Relaxed structures: Er2BiTe

Hydrostatic pressure was applied to Er2BiTe. The atoms and the lattice relaxed at each pressure.

Er2BiTe (R-3m), at 1.5 GPa, spin-polarized, relaxed in PBEsol:
{"group": "R-3m", "cell": {"a": 4.367, "c": 21.439}, "sites": [["Bi", "3a", 0, 0, 0], ["Er", "6c", 0, 0, 0.251], ["Te", "3b", 0, 0, 0.5]]}

Er2BiTe (R-3m), at 4.5 GPa, spin-polarized, relaxed in PBEsol:
{"group": "R-3m", "cell": {"a": 4.291, "c": 21.052}, "sites": [["Bi", "3a", 0, 0, 0], ["Er", "6c", 0, 0, 0.2504], ["Te", "3b", 0, 0, 0.5]]}
